Relaxed structures: Ni2SeTe2

Films of Ni2SeTe2 were cut with (001), (010) or (100) faces. Each has the bulk's composition, and bare surfaces. Indices refer to the conventional cell of the ordered crystal (P-1). The in-plane lattice was held at the bulk's, and all atoms relaxed.

Ni2SeTe2 (P-1), relaxed in PBEsol:
{"group": "P-1", "cell": {"a": 6.197, "b": 6.393, "c": 6.454, "alpha": 119.48, "beta": 111.85, "gamma": 93.97}, "sites": [["Ni", "2i", 0.1849, 0.4848, 0.3358], ["Ni", "2i", 0.212, 0.9475, 0.5508], ["Se", "2i", 0.1978, 0.7447, 0.7686], ["Te", "2i", 0.1749, 0.3377, 0.8844], ["Te", "2i", 0.3852, 0.1652, 0.3833]]}

The (001) surface of Ni2SeTe2 (P-1), 9.9 Å film, relaxed in r2SCAN:
20
Lattice="6.2987 0.0039 0 -0.4398 6.4565 0 0 0 21.7789" pbc="T T F"
Te 0.312 2.39 6.968
Se 1.286 5.6 7.109
Ni 2.349 1.251 7.945
Ni 5.705 4.551 7.994
Te 4.729 0.275 8.13
Te 3.487 3.422 8.427
Ni 2.194 5.41 9.336
Ni 5.65 2.275 9.434
Se 0.264 4.346 10.191
Te 1.438 1.078 10.272
Te 3.434 5.696 11.507
Se 4.608 2.428 11.588
Ni 5.52 4.503 12.345
Ni 2.678 1.364 12.443
Te 1.384 3.352 13.352
Te 0.583 0.043 13.649
Ni 5.466 2.228 13.785
Ni 2.523 5.523 13.834
Se 3.586 1.174 14.67
Te 4.56 4.384 14.811

The (001) surface of Ni2SeTe2 (P-1), 9.9 Å film, relaxed in PBEsol:
20
Lattice="6.1967 -0.0031 0 -0.4399 6.3777 0 0 0 21.7789" pbc="T T F"
Te 0.319 2.33 6.98
Se 1.277 5.469 7.113
Ni 2.308 1.171 7.98
Ni 5.61 4.445 8.037
Te 4.674 0.222 8.144
Te 3.406 3.341 8.45
Ni 2.154 5.33 9.343
Ni 5.567 2.225 9.433
Se 0.268 4.283 10.224
Te 1.39 1.044 10.295
Te 3.395 5.642 11.484
Se 4.518 2.403 11.555
Ni 5.415 4.457 12.346
Ni 2.631 1.355 12.436
Te 1.379 3.345 13.329
Te 0.551 0.086 13.635
Ni 5.372 2.238 13.742
Ni 2.477 5.514 13.799
Se 3.508 1.217 14.666
Te 4.466 4.356 14.799

The (010) surface of Ni2SeTe2 (P-1), 10.6 Å film, relaxed in r2SCAN:
20
Lattice="6.5284 -0.001 0 -2.3346 5.85 0 0 0 23.0207" pbc="T T F"
Ni 2.984 1.381 6.809
Te -0.852 5.376 6.919
Se 5.141 1.623 7.443
Te 2.442 3.705 7.457
Ni 3.862 5.679 8.673
Ni 3.489 1.997 9.076
Te 1.03 1.857 9.789
Se 4.317 0.131 10.136
Te 4.481 3.797 10.45
Ni 6.273 0.306 11.357
Ni 0.087 3.205 11.664
Te -0.455 5.564 12.571
Se 2.044 3.38 12.885
Te 5.331 1.654 13.232
Ni 2.872 1.514 13.945
Ni 0.164 3.682 14.347
Se 1.219 1.888 15.578
Te 1.584 5.656 15.564
Te 4.878 3.985 16.102
Ni 3.377 2.13 16.211

The (010) surface of Ni2SeTe2 (P-1), 10.6 Å film, relaxed in PBEsol:
20
Lattice="6.4536 0.0009 0 -2.3062 5.7516 0 0 0 23.0207" pbc="T T F"
Ni 2.938 1.323 6.858
Te -0.698 5.099 7.195
Te 2.484 3.695 7.416
Se 5.093 1.544 7.542
Ni 3.827 5.475 8.803
Ni 3.404 1.966 9.099
Te 0.95 1.867 9.709
Se 4.202 0.129 10.211
Te 4.308 3.655 10.622
Ni 6.217 0.345 11.346
Ni 0.072 3.109 11.675
Te -0.325 5.55 12.398
Se 2.087 3.325 12.81
Te 5.339 1.587 13.312
Ni 2.885 1.488 13.922
Ni 0.156 3.731 14.218
Se 1.195 1.91 15.478
Te 1.499 5.51 15.605
Te 4.681 4.107 15.825
Ni 3.35 2.131 16.162

The (100) surface of Ni2SeTe2 (P-1), 10.9 Å film, relaxed in r2SCAN:
20
Lattice="6.4715 0.0317 0 -3.1835 5.6997 0 0 0 22.6989" pbc="T T F"
Te 0.692 3.881 6.443
Se 6.127 0.168 7.199
Ni -1.42 4.913 7.222
Ni 2.618 3.743 8.099
Te 2.822 1.19 8.223
Te -1.557 3.485 9.193
Ni 5.191 0.921 9.353
Se 1.643 4.418 10.1
Ni -0.442 5.538 10.424
Te 0.665 1.147 10.943
Te 3.851 1.975 11.756
Ni 1.774 3.284 12.274
Se -0.311 4.404 12.599
Ni -0.675 2.201 13.346
Te 2.889 5.337 13.506
Te 1.694 1.932 14.476
Ni -1.286 5.078 14.599
Se -1.611 2.954 15.5
Ni 2.752 3.909 15.477
Te 0.64 4.941 16.256

The (100) surface of Ni2SeTe2 (P-1), 10.9 Å film, relaxed in PBEsol:
20
Lattice="6.3929 -0.0023 0 -3.1744 5.619 0 0 0 22.6989" pbc="T T F"
Te 0.568 3.634 6.566
Se 6.03 0.195 7.233
Ni -1.488 4.801 7.264
Ni 2.573 3.664 8.112
Te 2.82 1.134 8.178
Te -1.552 3.424 9.268
Ni 5.103 0.809 9.372
Se 1.577 4.239 10.111
Ni -0.424 5.488 10.39
Te 0.648 1.098 10.934
Te 3.796 1.947 11.764
Ni 1.694 3.176 12.309
Se -0.307 4.425 12.587
Ni -0.658 2.236 13.327
Te 2.822 5.24 13.431
Te 1.625 1.912 14.521
Ni -1.302 5 14.587
Ni 2.759 3.863 15.435
Se -1.586 2.85 15.466
Te 0.702 5.03 16.133
